Relaxed structures: Ta2Si

Biaxial strain was applied to Ta2Si in the (100) plane. Positive strain is tensile. The atoms and the rest of the lattice relaxed, so that the only stress is the imposed one.

Ta2Si (I4/mcm), relaxed in LDA:
{"group": "I4/mcm", "cell": {"a": 6.093, "c": 5.009}, "sites": [["Si", "4a", 0, 0, 0.25], ["Ta", "8h", 0.1629, 0.3371, 0]]}

Ta2Si (I4/mcm), -1% biaxial strain in the (100) plane, relaxed in LDA:
{"group": "Ibam", "cell": {"a": 6.032, "b": 6.153, "c": 4.959}, "sites": [["Si", "4a", 0, 0, 0.25], ["Ta", "8j", 0.1611, 0.3359, 0.5]]}

Ta2Si (I4/mcm), +1% biaxial strain in the (100) plane, relaxed in LDA:
{"group": "Ibam", "cell": {"a": 6.033, "b": 6.153, "c": 5.059}, "sites": [["Si", "4a", 0, 0, 0.25], ["Ta", "8j", 0.1616, 0.3356, 0]]}

Ta2Si (I4/mcm), +2% biaxial strain in the (100) plane, relaxed in LDA:
{"group": "Ibam", "cell": {"a": 5.98, "b": 6.214, "c": 5.109}, "sites": [["Si", "4a", 0, 0, 0.25], ["Ta", "8j", 0.1604, 0.3343, 0]]}

Ta2Si (I4/mcm), +2% biaxial strain in the (100) plane, other dimensions held, relaxed in LDA:
{"group": "Ibam", "cell": {"a": 6.093, "b": 6.214, "c": 5.109}, "sites": [["Si", "4a", 0, 0, 0.25], ["Ta", "8j", 0.1619, 0.3352, 0]]}
